Relaxed structures: LaCu10In

One point defect at a time was put into LaCu10In: Cu vacancy (site 4 of 5); Cu vacancy (site 5 of 5). The perfect cell has 24 atoms. Its lattice was held, and the atoms relaxed.

LaCu10In (Pmmm), relaxed in r2SCAN:
{"group": "Pmmm", "cell": {"a": 4.093, "b": 4.969, "c": 8.64}, "sites": [["Cu", "1d", 0.5, 0, 0.5], ["Cu", "1f", 0.5, 0.5, 0], ["Cu", "2q", 0, 0, 0.3474], ["Cu", "2r", 0, 0.5, 0.1888], ["Cu", "4v", 0.5, 0.2499, 0.2544], ["In", "1g", 0, 0.5, 0.5], ["La", "1a", 0, 0, 0]]}

LaCu10In (Pmmm), relaxed in PBEsol:
{"group": "Pmmm", "cell": {"a": 4.067, "b": 4.946, "c": 8.569}, "sites": [["Cu", "1d", 0.5, 0, 0.5], ["Cu", "1f", 0.5, 0.5, 0], ["Cu", "2q", 0, 0, 0.3462], ["Cu", "2r", 0, 0.5, 0.1862], ["Cu", "4v", 0.5, 0.2498, 0.2538], ["In", "1g", 0, 0.5, 0.5], ["La", "1a", 0, 0, 0]]}

LaCu10In (Pmmm), relaxed in r2SCAN+SOC:
{"group": "Pmmm", "cell": {"a": 4.093, "b": 4.968, "c": 8.639}, "sites": [["Cu", "1d", 0.5, 0, 0.5], ["Cu", "1f", 0.5, 0.5, 0], ["Cu", "2q", 0, 0, 0.3474], ["Cu", "2r", 0, 0.5, 0.1887], ["Cu", "4v", 0.5, 0.2499, 0.2544], ["In", "1g", 0, 0.5, 0.5], ["La", "1a", 0, 0, 0]]}

A neutral Cu vacancy (site 4 of 5) in LaCu10In (Pmmm), 24-atom cell, relaxed in r2SCAN:
{"group": "Fmm2", "cell": {"a": 8.187, "b": 9.939, "c": 17.28}, "sites": [["Cu", "4a", 0, 0, 0.1534], ["Cu", "4a", 0, 0, 0.3549], ["Cu", "4a", 0, 0, 0.8449], ["Cu", "8b", 0.25, 0.25, 0.499], ["Cu", "8c", 0, 0.241, 0.4217], ["Cu", "8c", 0, 0.2416, 0.0735], ["Cu", "8d", 0.2319, 0, 0.2511], ["Cu", "16e", 0.2459, 0.1232, 0.6222], ["Cu", "16e", 0.2469, 0.126, 0.8756], ["In", "4a", 0, 0, 0.5219], ["In", "4a", 0, 0, 0.9972], ["La", "8c", 0, 0.2358, 0.7447]]}

A neutral Cu vacancy (site 4 of 5) in LaCu10In (Pmmm), 24-atom cell, relaxed in PBEsol:
{"group": "Fmm2", "cell": {"a": 8.133, "b": 9.892, "c": 17.137}, "sites": [["Cu", "4a", 0, 0, 0.1541], ["Cu", "4a", 0, 0, 0.353], ["Cu", "4a", 0, 0, 0.8431], ["Cu", "8b", 0.25, 0.25, 0.4993], ["Cu", "8c", 0, 0.241, 0.0744], ["Cu", "8c", 0, 0.2412, 0.4214], ["Cu", "8d", 0.2349, 0, 0.2508], ["Cu", "16e", 0.2443, 0.1233, 0.6228], ["Cu", "16e", 0.2467, 0.126, 0.8756], ["In", "4a", 0, 0, 0.5201], ["In", "4a", 0, 0, 0.9969], ["La", "8c", 0, 0.2381, 0.7452]]}

A neutral Cu vacancy (site 4 of 5) in LaCu10In (Pmmm), 24-atom cell, relaxed in r2SCAN+SOC:
{"group": "Fmm2", "cell": {"a": 8.187, "b": 9.937, "c": 17.277}, "sites": [["Cu", "4a", 0, 0, 0.1534], ["Cu", "4a", 0, 0, 0.3549], ["Cu", "4a", 0, 0, 0.8449], ["Cu", "8b", 0.25, 0.25, 0.499], ["Cu", "8c", 0, 0.2411, 0.4216], ["Cu", "8c", 0, 0.2417, 0.0735], ["Cu", "8d", 0.232, 0, 0.251], ["Cu", "16e", 0.2459, 0.1232, 0.6222], ["Cu", "16e", 0.247, 0.126, 0.8756], ["In", "4a", 0, 0, 0.5219], ["In", "4a", 0, 0, 0.9972], ["La", "8c", 0, 0.2358, 0.7447]]}

A neutral Cu vacancy (site 5 of 5) in LaCu10In (Pmmm), 24-atom cell, relaxed in r2SCAN:
23
Lattice="-4.0934 4.9693 0 -4.0934 -4.9693 0 4.0934 0 8.6398" pbc="T T T"
La -8.166 -0.007 0.023
La -4.114 -0.007 0.023
Cu -2.047 2.48 0.038
Cu -4.074 -2.505 1.64
Cu -4.113 2.465 1.64
Cu -2.047 -1.298 2.17
Cu -2.047 1.214 2.215
Cu -2.047 3.696 2.322
Cu -4.086 -0.048 3.008
Cu -0.007 -0.048 3.008
Cu -2.047 -4.635 4.211
In -4.023 -2.515 4.317
In -0.07 -2.515 4.317
Cu -2.047 -0.09 4.322
Cu -4.113 -0.006 5.63
Cu 0.019 -0.006 5.63
Cu -2.047 3.735 6.317
Cu -2.047 1.245 6.414
Cu -2.047 -1.23 6.483
Cu 2.047 1.237 6.494
Cu 0.013 -2.469 7.012
Cu -0.013 2.5 7.012
Cu 2.047 -2.433 8.599

A neutral Cu vacancy (site 5 of 5) in LaCu10In (Pmmm), 24-atom cell, relaxed in PBEsol:
23
Lattice="-4.0666 4.9462 0 -4.0666 -4.9462 0 4.0666 0 8.5686" pbc="T T T"
La -4.082 -0.018 0.019
Cu -2.033 2.469 0.042
La -4.051 4.928 0.019
Cu -4.039 -2.508 1.61
Cu -4.094 2.438 1.61
Cu -2.033 -1.296 2.159
Cu -2.033 1.208 2.19
Cu -2.033 3.682 2.3
Cu -4.062 -0.037 2.966
Cu -0.004 -0.037 2.966
Cu -2.033 -4.577 4.167
In -4.031 -2.49 4.284
In -0.035 -2.49 4.284
Cu -2.033 -0.08 4.285
Cu -4.087 0 5.588
Cu 0.021 0 5.588
Cu -2.033 3.709 6.253
Cu -2.033 -1.228 6.43
Cu -2.033 1.234 6.37
Cu 2.033 1.224 6.453
Cu 0.012 -2.465 6.978
Cu -0.012 2.482 6.978
Cu 2.033 -2.436 8.539

A neutral Cu vacancy (site 5 of 5) in LaCu10In (Pmmm), 24-atom cell, relaxed in r2SCAN+SOC:
23
Lattice="-4.0934 4.9684 0 -4.0934 -4.9684 0 4.0934 0 8.6387" pbc="T T T"
La -8.167 -0.007 0.023
La -4.114 -0.007 0.023
Cu -2.047 2.48 0.039
Cu -4.074 -2.505 1.64
Cu -4.113 2.464 1.64
Cu -2.047 -1.297 2.168
Cu -2.047 1.214 2.216
Cu -2.047 3.697 2.321
Cu -4.086 -0.047 3.007
Cu -0.007 -0.047 3.007
Cu -2.047 -4.633 4.21
In -4.021 -2.514 4.316
In -0.072 -2.514 4.316
Cu -2.047 -0.091 4.321
Cu -4.113 -0.006 5.629
Cu 0.019 -0.006 5.629
Cu -2.047 3.734 6.316
Cu -2.047 1.244 6.413
Cu -2.047 -1.23 6.483
Cu 2.047 1.237 6.494
Cu 0.013 -2.469 7.012
Cu -0.013 2.499 7.012
Cu 2.047 -2.434 8.598
